Crystal record: K4VBi2 (Cmcm)

The starting structure is that of K4ZnBi2 (C2221), with Zn replaced by V.

VASP relaxed the atoms and the lattice in PBE, with PBE PAW potentials (K_sv, V_pv, Bi), a 520 eV cutoff, Gaussian smearing of 0.1 eV and 4×3×2 k-points along the computed cell's own vectors. The spins are collinear and spin–orbit coupling is left out, so no moment has an orbital part. An atom's moment is the part within a sphere round it, so the atoms' moments needn't add up to the cell's. In a test, such moments on V to Ni lay typically 0.2 to 0.4 μB from measured ordered moments. In a test, a search of spin orders like the one below ended with antiparallel spins for three in four known antiferromagnets, and with parallel ones for seven in eight ferromagnets.

Computing times, on virtual CPUs of a shared Intel Xeon server
Method | k-points | Work | Runs | Total CPU time
PBE (VASP) | 4×3×2 | 1 cell of 28 atoms, relaxed | 13 | 20 h
A total includes any relaxation, mostly from another method's geometry, and further runs for band edges, spin states, other properties or references, whose cells and meshes can differ.

The PBE formation energy is against the pure elements, each relaxed by the same method, and has no fitted corrections. In a test on known compounds, such values lay typically 0.05 eV per atom from measured enthalpies, and over 0.18 in one case of ten. It doesn't show whether the crystal is stable against other compounds.

Property | Method and value
Net spin moment of the 28-atom cell | PBE gives 0.00 μB
Formation energy | PBE gives −0.047 eV/atom
Volume | PBE gives 42.81 Å³ per atom

In PBE the state given has antiparallel spins that cancel, and a gap at the computed k-points. Its spins started with sizes of 2.5 μB on V. The cell was doubled to hold this order. The crystal was first relaxed from a start with parallel spins, and two other patterns of signs were then tried at that geometry. The lower lay 28 meV per atom of V below the first state, so it was relaxed in its turn and is the one given. The first had parallel spins, with a net moment of 11.92 μB for this cell. An order that wasn't tried may lie lower. The relaxation kept the symmetry of the atoms and their starting spins. Any distortions of under 0.02 Å were then averaged out. The crystal started in the space group C2221 and ended in Cmcm. That change may belong to this one state at 0 K, and need not be seen in a sample.

The crystal is orthorhombic (Cmcm). Its 28-atom cell in POSCAR format:
K4VBi2
1.0
-6.364 0 0
0 10.5567 0
0 0 -17.8405
K V Bi
16 4 8
Direct
0.5 0.3311 0.3885
0.5 0.6689 0.6115
0.5 0.6689 0.8885
0.5 0.3311 0.1115
0.5 0 0.5
0.5 0 0
0.5 0.9809 0.25
0.5 0.0191 0.75
0 0.8311 0.3885
0 0.1689 0.6115
0 0.1689 0.8885
0 0.8311 0.1115
0 0.5 0.5
0 0.5 0
0 0.4809 0.25
0 0.5191 0.75
0.5 0.6445 0.25
0.5 0.3555 0.75
0 0.1445 0.25
0 0.8555 0.75
0.5 0.6726 0.3991
0.5 0.3274 0.6009
0.5 0.3274 0.8991
0.5 0.6726 0.1009
0 0.1726 0.3991
0 0.8274 0.6009
0 0.8274 0.8991
0 0.1726 0.1009

Spin moments in μB, in the same order of atoms:
PBE: 0.00 0.00 0.00 0.00 0.00 0.00 −0.01 −0.01 0.00 0.00 0.00 0.00 0.00 0.00 0.01 0.01 2.69 2.69 −2.69 −2.69 −0.18 −0.18 −0.18 −0.18 0.18 0.18 0.18 0.18